Relaxed structures: Ga2In3As5

One point defect at a time was put into Ga2In3As5: Ga vacancy (site 1 of 2); Ga vacancy (site 2 of 2); As vacancy (site 4 of 5). The perfect cell has 40 atoms. Its lattice was held, and the atoms relaxed.

A neutral Ga vacancy (site 1 of 2) in Ga2In3As5 (Cm), 40-atom cell, relaxed in r2SCAN:
39
Lattice="-4.1984 7.2692 -0.0008 4.1984 7.2692 -0.0008 0 -4.8442 -17.1714" pbc="T T T"
As -0.019 -2.396 -16.569
As -2.099 1.196 -16.567
As 0.019 4.874 -16.57
As 2.099 1.226 -16.514
In -0.01 -2.413 -13.93
In -2.099 1.196 -13.928
In 2.099 1.22 -13.865
In 0.01 4.856 -13.931
As -0.006 -0.001 -12.895
As -2.099 3.633 -12.936
As 2.099 3.654 -12.892
As 0.006 7.268 -12.896
In -2.099 3.624 -10.292
In -0.007 -0.008 -10.248
In 2.099 3.652 -10.245
In 0.007 7.262 -10.249
As -0.003 2.425 -9.3
As -2.099 6.041 -9.304
As 0.003 9.694 -9.301
As 2.099 6.065 -9.236
Ga -0.002 2.421 -6.834
Ga -2.099 6.048 -6.838
Ga 0.002 9.691 -6.835
Ga 2.099 6.056 -6.749
As -2.099 8.476 -6.089
As -0.023 4.83 -6.033
As 2.099 8.506 -6.035
As 0.023 12.099 -6.034
In -2.099 8.475 -3.423
In -0.114 4.775 -3.348
In 2.099 8.608 -3.35
In 0.114 12.044 -3.349
As -0.016 -0.013 -2.507
As 2.099 3.649 -2.508
As 0.016 7.257 -2.508
As -2.099 3.628 -1.989
Ga -4.161 7.3 -0.051
Ga -0.038 7.3 -0.051
Ga -2.099 10.875 -0.052

A neutral Ga vacancy (site 1 of 2) in Ga2In3As5 (Cm), 40-atom cell, relaxed in PBEsol:
39
Lattice="-4.1879 7.2512 -0.0004 4.1879 7.2512 -0.0004 0 -4.8333 -17.111" pbc="T T T"
As -0.071 -2.356 -16.577
As -2.094 1.137 -16.573
As 0.071 4.896 -16.578
As 2.094 1.227 -16.478
In -0.032 -2.392 -13.921
In -2.094 1.17 -13.92
In 0.032 4.859 -13.922
In 2.094 1.221 -13.833
As -2.094 3.626 -12.977
As -0.006 0.001 -12.858
As 2.094 3.65 -12.855
As 0.006 7.253 -12.859
In -2.094 3.611 -10.32
In -0.012 -0.013 -10.209
In 2.094 3.651 -10.204
In 0.012 7.238 -10.21
As -0.013 2.423 -9.28
As -2.094 6.01 -9.284
As 0.013 9.674 -9.28
As 2.094 6.051 -9.166
Ga -0.007 2.416 -6.806
Ga -2.094 6.024 -6.81
Ga 0.007 9.667 -6.806
Ga 2.094 6.039 -6.663
As -2.094 8.452 -6.087
As -0.036 4.808 -5.985
As 2.094 8.499 -5.987
As 0.036 12.059 -5.986
In -2.094 8.447 -3.424
In -0.16 4.729 -3.297
In 2.094 8.639 -3.299
In 0.16 11.98 -3.297
As -0.02 -0.019 -2.503
As 2.094 3.636 -2.502
As 0.02 7.232 -2.504
As -2.094 3.614 -1.69
Ga -4.14 7.293 -0.047
Ga -0.047 7.293 -0.047
Ga -2.094 10.842 -0.045

A neutral Ga vacancy (site 2 of 2) in Ga2In3As5 (Cm), 40-atom cell, relaxed in r2SCAN:
39
Lattice="-4.1984 7.2692 -0.0008 4.1984 7.2692 -0.0008 0 -4.8442 -17.1714" pbc="T T T"
As 0 -2.431 -16.489
As -2.101 1.214 -16.485
As 2.101 1.214 -16.485
As 0 4.852 -16.415
In 0 -2.433 -13.828
In -2.103 1.212 -13.825
In 2.103 1.212 -13.825
In 0 4.846 -13.717
As 0 -0.004 -12.874
As -2.127 3.617 -12.803
As 2.127 3.617 -12.803
As 0 7.301 -12.804
In 0 -0.005 -10.221
In -2.217 3.562 -10.134
In 2.217 3.562 -10.134
In 0 7.401 -10.136
As 0 2.436 -9.302
As -2.084 6.046 -9.302
As 2.084 6.046 -9.302
As 0 9.686 -8.755
Ga 0 2.392 -6.846
Ga -2.138 6.09 -6.845
Ga 2.138 6.09 -6.845
As -2.079 8.507 -6.196
As 2.079 8.507 -6.196
As 0 12.097 -6.194
As 0 4.858 -6.137
In -2.091 8.488 -3.554
In 2.091 8.488 -3.554
In 0 12.099 -3.553
In 0 4.853 -3.488
As 0 -0.004 -2.56
As -2.107 3.631 -2.526
As 2.107 3.631 -2.526
As 0 7.288 -2.524
Ga 0 -0.008 -0.096
Ga 0 7.284 -0.06
Ga -2.09 10.896 -0.062
Ga 2.09 10.896 -0.062

A neutral Ga vacancy (site 2 of 2) in Ga2In3As5 (Cm), 40-atom cell, relaxed in PBEsol:
39
Lattice="-4.1879 7.2512 -0.0004 4.1879 7.2512 -0.0004 0 -4.8333 -17.111" pbc="T T T"
As 0 -2.434 -16.453
As -2.101 1.214 -16.45
As 2.101 1.214 -16.45
As 0 4.841 -16.33
In 0 -2.44 -13.794
In -2.105 1.212 -13.79
In 2.105 1.212 -13.79
In 0 4.833 -13.618
As 0 -0.007 -12.852
As -2.137 3.597 -12.721
As 2.137 3.597 -12.721
As 0 7.301 -12.722
In 0 -0.013 -10.203
In -2.26 3.516 -10.051
In 2.26 3.516 -10.051
In 0 7.437 -10.053
As 0 2.424 -9.274
As -2.076 6.023 -9.276
As 2.076 6.023 -9.276
As 0 9.656 -8.416
Ga 0 2.378 -6.815
Ga -2.144 6.085 -6.818
Ga 2.144 6.085 -6.818
As -2.024 8.519 -6.238
As 2.024 8.519 -6.238
As 0 12.013 -6.234
As 0 4.85 -6.141
In -2.066 8.481 -3.578
In 2.066 8.481 -3.578
In 0 12.05 -3.578
In 0 4.843 -3.494
As 0 -0.001 -2.627
As -2.102 3.625 -2.526
As 2.102 3.625 -2.526
As 0 7.274 -2.524
Ga 0 -0.008 -0.14
Ga 0 7.276 -0.051
Ga -2.079 10.866 -0.054
Ga 2.079 10.866 -0.054

A neutral As vacancy (site 4 of 5) in Ga2In3As5 (Cm), 40-atom cell, spin-polarized, relaxed in r2SCAN:
39
Lattice="-4.1984 7.2692 -0.0008 4.1984 7.2692 -0.0008 0 -4.8442 -17.1714" pbc="T T T"
As 0 -2.47 -16.601
As -2.098 1.179 -16.471
As 2.098 1.179 -16.471
As 0 4.832 -16.447
In 0 -2.447 -13.92
In -2.1 1.208 -13.816
In 2.1 1.208 -13.816
In 0 4.877 -13.781
As 0 -0.037 -12.879
As -2.114 3.643 -12.859
As 2.114 3.643 -12.859
As 0 7.305 -12.796
In 0 0.03 -10.232
In -2.131 3.661 -10.211
In 2.131 3.661 -10.211
In 0 7.396 -10.127
As 0 2.46 -9.301
As -2.104 6.092 -9.233
As 2.104 6.092 -9.233
As 0 9.811 -9.063
Ga 0 2.417 -6.853
Ga -1.908 6.215 -6.808
Ga 1.908 6.215 -6.808
Ga 0 9.817 -6.53
As 0 4.839 -6.002
As -2.118 8.527 -5.994
As 2.118 8.527 -5.994
In 0 11.903 -4.188
In 0 4.796 -3.32
In -2.195 8.434 -3.331
In 2.195 8.434 -3.331
As 0 -0.32 -2.62
As -2.213 3.649 -2.59
As 2.213 3.649 -2.59
As 0 7.269 -2.493
Ga -2.062 10.889 -0.118
Ga 2.062 10.889 -0.118
Ga 0 14.435 -0.145
Ga 0 7.247 -0.05

A neutral As vacancy (site 4 of 5) in Ga2In3As5 (Cm), 40-atom cell, spin-polarized, relaxed in PBEsol:
39
Lattice="-4.1879 7.2512 -0.0004 4.1879 7.2512 -0.0004 0 -4.8333 -17.111" pbc="T T T"
As 0 -2.428 -16.582
As -2.096 1.201 -16.406
As 2.096 1.201 -16.406
As 0 4.841 -16.398
In 0 -2.431 -13.901
In -2.105 1.197 -13.755
In 2.105 1.197 -13.755
In 0 4.866 -13.744
As 0 -0.041 -12.823
As -2.114 3.637 -12.818
As 2.114 3.637 -12.818
As 0 7.267 -12.711
In 0 -0.021 -10.173
In -2.118 3.636 -10.17
In 2.118 3.636 -10.17
In 0 7.279 -10.028
As 0 2.418 -9.264
As -2.124 6.027 -9.118
As 2.124 6.027 -9.118
As 0 9.728 -9.077
Ga 0 2.412 -6.802
Ga -2.039 6.082 -6.643
Ga 2.039 6.082 -6.643
Ga 0 9.67 -6.584
As 0 4.801 -5.966
As -2.122 8.48 -5.964
As 2.122 8.48 -5.964
In 0 12.046 -4.452
In 0 4.756 -3.306
In -2.178 8.495 -3.309
In 2.178 8.495 -3.309
As 0 -0.268 -2.627
As -2.303 3.743 -2.623
As 2.303 3.743 -2.623
As 0 7.258 -2.5
Ga 0 14.431 -0.155
Ga 0 7.252 -0.058
Ga -2.044 10.9 -0.149
Ga 2.044 10.9 -0.149
